Relaxed structures: MgAg2

One point defect at a time was put into MgAg2: Ag-on-Mg antisite; Ag vacancy. The perfect cell has 36 atoms. Its lattice was held, and the atoms relaxed.

A neutral Ag-on-Mg antisite in MgAg2 (Cmcm), 36-atom cell, relaxed in PBEsol (VASP):
{"group": "Imm2", "cell": {"a": 8.804, "b": 9.532, "c": 14.778}, "sites": [["Ag", "2b", 0, 0.5, 0.6065], ["Ag", "4c", 0.165, 0.5, 0.4394], ["Ag", "4c", 0.1655, 0, 0.7718], ["Ag", "4c", 0.1665, 0, 0.4385], ["Ag", "4c", 0.1669, 0, 0.1051], ["Ag", "4c", 0.1672, 0.5, 0.1048], ["Ag", "4c", 0.1696, 0.5, 0.773], ["Ag", "8e", 0.1661, 0.2494, 0.8944], ["Ag", "8e", 0.1665, 0.2507, 0.2284], ["Ag", "8e", 0.1671, 0.2507, 0.5611], ["Mg", "2a", 0, 0, 0.2672], ["Mg", "2a", 0, 0, 0.6011], ["Mg", "2a", 0, 0, 0.9345], ["Mg", "2b", 0, 0.5, 0.2673], ["Mg", "2b", 0, 0.5, 0.9343], ["Mg", "4d", 0, 0.2494, 0.3989], ["Mg", "4d", 0, 0.2506, 0.0658], ["Mg", "4d", 0, 0.2564, 0.7295]]}

A neutral Ag vacancy in MgAg2 (Cmcm), 36-atom cell, relaxed in PBEsol (VASP):
35
Lattice="-8.8038 0 0 0 0 -9.532 -4.4019 -7.3888 -4.766" pbc="T T T"
Ag -10.254 -6.485 -13.081
Ag -7.312 -6.431 -13.132
Mg -4.39 -6.403 -13.099
Mg -8.73 -6.052 -10.724
Ag -5.872 -5.852 -10.724
Ag -11.734 -5.836 -10.724
Ag -10.268 -3.404 -10.724
Ag -7.349 -3.406 -10.724
Mg -4.396 -3.43 -10.724
Ag -10.254 -6.485 -8.366
Mg -8.825 -3.954 -8.354
Ag -7.312 -6.431 -8.315
Mg -4.39 -6.403 -8.348
Ag -5.856 -3.975 -8.337
Ag -2.934 -3.997 -8.328
Ag -7.35 -1.552 -8.34
Ag -1.485 -1.529 -8.324
Mg -4.358 -1.448 -8.287
Ag -11.721 -5.856 -5.958
Mg -8.828 -5.916 -5.958
Ag -5.844 -5.839 -5.958
Ag -7.369 -3.403 -5.958
Mg -4.4 -3.447 -5.958
Ag -10.307 -3.34 -5.958
Mg -8.88 -0.963 -5.958
Ag -5.943 -0.942 -5.958
Mg -8.825 -3.954 -3.561
Ag -5.856 -3.975 -3.578
Ag -2.934 -3.997 -3.587
Ag -7.35 -1.552 -3.575
Ag -1.485 -1.529 -3.591
Mg -4.358 -1.448 -3.629
Mg -8.801 -0.988 -1.192
Ag -5.869 -0.944 -1.192
Ag -2.933 -0.916 -1.192
